Relaxed structures: SnZnTe2

Hydrostatic pressure was applied to SnZnTe2. The atoms and the lattice relaxed at each pressure.

SnZnTe2 (R-3m), at 1 GPa, relaxed in PBEsol (GPAW):
{"group": "R-3m", "cell": {"a": 4.167, "c": 20.619}, "sites": [["Sn", "3a", 0, 0, 0], ["Te", "6c", 0, 0, 0.2407], ["Zn", "3b", 0, 0, 0.5]]}

SnZnTe2 (R-3m), at 2 GPa, relaxed in PBEsol (GPAW):
{"group": "R-3m", "cell": {"a": 4.141, "c": 20.531}, "sites": [["Sn", "3a", 0, 0, 0], ["Te", "6c", 0, 0, 0.2407], ["Zn", "3b", 0, 0, 0.5]]}

SnZnTe2 (R-3m), at 3 GPa, relaxed in PBEsol (GPAW):
{"group": "R-3m", "cell": {"a": 4.118, "c": 20.453}, "sites": [["Sn", "3a", 0, 0, 0], ["Te", "6c", 0, 0, 0.2407], ["Zn", "3b", 0, 0, 0.5]]}

SnZnTe2 (R-3m), at 4 GPa, relaxed in PBEsol (GPAW):
{"group": "R-3m", "cell": {"a": 4.096, "c": 20.373}, "sites": [["Sn", "3a", 0, 0, 0], ["Te", "6c", 0, 0, 0.2407], ["Zn", "3b", 0, 0, 0.5]]}
